Relaxed structures: La2AgCuSi2

In La2AgCuSi2, one Ag atom in 4 was replaced by Cd, In or Pb. All runs used one cell of 24 atoms, in which the atoms and the lattice relaxed.

Cd substituting for Ag in La2AgCuSi2 (P-6m2), 1 in 4, relaxed in PBEsol (VASP):
{"group": "P-6m2", "cell": {"a": 8.521, "c": 8.401}, "sites": [["Ag", "3j", 0.0021, 0.501, 0], ["Cd", "1a", 0, 0, 0], ["Cu", "1b", 0, 0, 0.5], ["Cu", "3k", 0.5004, 0.0008, 0.5], ["La", "2i", "2/3", "1/3", 0.2584], ["La", "6n", 0.1678, 0.3356, 0.2606], ["Si", "1c", "1/3", "2/3", 0], ["Si", "1d", "1/3", "2/3", 0.5], ["Si", "3j", 0.3393, 0.1697, 0], ["Si", "3k", 0.3334, 0.1667, 0.5]]}

In substituting for Ag in La2AgCuSi2 (P-6m2), 1 in 4, relaxed in PBEsol (VASP):
{"group": "P-6m2", "cell": {"a": 8.514, "c": 8.447}, "sites": [["Ag", "3j", 0.0033, 0.5016, 0], ["Cu", "1b", 0, 0, 0.5], ["Cu", "3k", 0.5001, 0.0001, 0.5], ["In", "1a", 0, 0, 0], ["La", "2i", "2/3", "1/3", 0.2617], ["La", "6n", 0.1672, 0.3344, 0.262], ["Si", "1c", "1/3", "2/3", 0], ["Si", "1d", "1/3", "2/3", 0.5], ["Si", "3j", 0.3433, 0.1717, 0], ["Si", "3k", 0.334, 0.167, 0.5]]}

Pb substituting for Ag in La2AgCuSi2 (P-6m2), 1 in 4, relaxed in PBEsol (VASP):
{"group": "P-6m2", "cell": {"a": 8.528, "c": 8.477}, "sites": [["Ag", "3j", 0.0057, 0.5028, 0], ["Cu", "1b", 0, 0, 0.5], ["Cu", "3k", 0.0003, 0.5002, 0.5], ["La", "2i", "2/3", "1/3", 0.2656], ["La", "6n", 0.1678, 0.3355, 0.2626], ["Pb", "1a", 0, 0, 0], ["Si", "1c", "1/3", "2/3", 0], ["Si", "1d", "1/3", "2/3", 0.5], ["Si", "3j", 0.3543, 0.1772, 0], ["Si", "3k", 0.3321, 0.1661, 0.5]]}
